Relaxed structures: Li8PbO6

In Li8PbO6 at 2.5 GPa, every Pb atom was replaced by V, Mn, Hf or Ir. Each began in the structure of Li8PbO6, and the atoms and the lattice relaxed at 2.5 GPa within its symmetry.

Li8VO6 (R-3), at 2.5 GPa, spin-polarized, relaxed in r2SCAN (VASP):
{"group": "R-3", "cell": {"a": 5.285, "c": 14.679}, "sites": [["Li", "6c", 0, 0, 0.3395], ["Li", "18f", 0.0154, 0.6448, 0.8813], ["O", "18f", 0.0095, 0.7008, 0.0779], ["V", "3a", 0, 0, 0]]}

Li8VO6 (R-3), at 2.5 GPa, spin-polarized, relaxed in PBEsol (VASP):
{"group": "R-3", "cell": {"a": 5.282, "c": 14.673}, "sites": [["Li", "6c", 0, 0, 0.3395], ["Li", "18f", 0.0155, 0.3702, 0.8819], ["O", "18f", 0.0095, 0.3084, 0.0776], ["V", "3a", 0, 0, 0]]}

Li8MnO6 (R-3), at 2.5 GPa, spin-polarized, relaxed in r2SCAN (VASP):
{"group": "R-3", "cell": {"a": 5.27, "c": 14.517}, "sites": [["Li", "6c", 0, 0, 0.34], ["Li", "18f", 0.0171, 0.645, 0.8824], ["Mn", "3a", 0, 0, 0], ["O", "18f", 0.0111, 0.704, 0.0772]]}

Li8MnO6 (R-3), at 2.5 GPa, spin-polarized, relaxed in PBEsol (VASP):
{"group": "R-3", "cell": {"a": 5.27, "c": 14.503}, "sites": [["Li", "6c", 0, 0, 0.3401], ["Li", "18f", 0.0175, 0.6457, 0.8829], ["Mn", "3a", 0, 0, 0], ["O", "18f", 0.0113, 0.7044, 0.0769]]}

Li8IrO6 (R-3), at 2.5 GPa, spin-polarized, relaxed in r2SCAN (VASP):
{"group": "R-3", "cell": {"a": 5.366, "c": 14.785}, "sites": [["Ir", "3a", 0, 0, 0], ["Li", "6c", 0, 0, 0.3407], ["Li", "18f", 0.0158, 0.3672, 0.8827], ["O", "18f", 0.0103, 0.3181, 0.0802]]}

Li8IrO6 (R-3), at 2.5 GPa, spin-polarized, relaxed in PBEsol (VASP):
{"group": "R-3", "cell": {"a": 5.357, "c": 14.799}, "sites": [["Ir", "3a", 0, 0, 0], ["Li", "6c", 0, 0, 0.3402], ["Li", "18f", 0.0152, 0.3669, 0.8826], ["O", "18f", 0.0101, 0.3175, 0.0797]]}
